Relaxed structures: Si3N4

Shear strain was applied to Si3N4 between [11-20] and [0001]. The strain is the decrease of the right angle between them, in hundredths of a radian. Only the atoms relaxed in the strained cells.

Si3N4 (P31c), +1.5% shear strain between [11-20] and [0001], relaxed in PBE (VASP):
{"group": "Cc", "cell": {"a": 7.809, "b": 13.526, "c": 5.66, "beta": 90.86}, "sites": [["N", "4a", 0.0005, 0.3333, 0.8591], ["N", "4a", 0.1556, 0.1594, 0.7657], ["N", "4a", 0.1614, 0.1571, 0.2657], ["N", "4a", 0.1832, 0.4976, 0.7653], ["N", "4a", 0.2817, 0.3276, 0.5311], ["N", "4a", 0.3508, 0.3051, 0.0312], ["N", "4a", 0.3672, 0.0225, 0.0296], ["N", "4a", 0.4998, 0.5, 0.011], ["Si", "4a", 0.0407, 0.1268, 0.5106], ["Si", "4a", 0.1697, 0.0835, 0.0115], ["Si", "4a", 0.2024, 0.2852, 0.8028], ["Si", "4a", 0.2895, 0.4568, 0.5128], ["Si", "4a", 0.3264, 0.2441, 0.3039], ["Si", "4a", 0.4711, 0.0411, 0.3036]]}

Si3N4 (P31c), +3% shear strain between [11-20] and [0001], relaxed in PBE (VASP):
{"group": "Cc", "cell": {"a": 7.81, "b": 13.526, "c": 5.661, "beta": 91.72}, "sites": [["N", "4a", 0.0009, 0.3333, 0.8591], ["N", "4a", 0.1562, 0.1595, 0.7659], ["N", "4a", 0.1612, 0.1569, 0.2657], ["N", "4a", 0.1831, 0.4975, 0.765], ["N", "4a", 0.2812, 0.3275, 0.5314], ["N", "4a", 0.3511, 0.3053, 0.0319], ["N", "4a", 0.367, 0.0221, 0.0287], ["N", "4a", 0.4997, 0.5, 0.011], ["Si", "4a", 0.0408, 0.1268, 0.5096], ["Si", "4a", 0.1696, 0.0834, 0.0113], ["Si", "4a", 0.2021, 0.2852, 0.8021], ["Si", "4a", 0.2894, 0.4568, 0.514], ["Si", "4a", 0.3264, 0.2443, 0.3044], ["Si", "4a", 0.4712, 0.0411, 0.3038]]}

Si3N4 (P31c), +4.5% shear strain between [11-20] and [0001], relaxed in PBE (VASP):
{"group": "Cc", "cell": {"a": 7.811, "b": 13.526, "c": 5.661, "beta": 92.58}, "sites": [["N", "4a", 0.0013, 0.3333, 0.8589], ["N", "4a", 0.1568, 0.1596, 0.766], ["N", "4a", 0.161, 0.1568, 0.2657], ["N", "4a", 0.183, 0.4972, 0.7648], ["N", "4a", 0.2807, 0.3274, 0.5318], ["N", "4a", 0.3514, 0.3056, 0.0325], ["N", "4a", 0.3668, 0.0217, 0.0279], ["N", "4a", 0.4996, 0.5, 0.511], ["Si", "4a", 0.041, 0.1268, 0.5086], ["Si", "4a", 0.1695, 0.0833, 0.0111], ["Si", "4a", 0.2018, 0.2853, 0.8014], ["Si", "4a", 0.2894, 0.4568, 0.5152], ["Si", "4a", 0.3263, 0.2445, 0.3049], ["Si", "4a", 0.4714, 0.041, 0.3041]]}
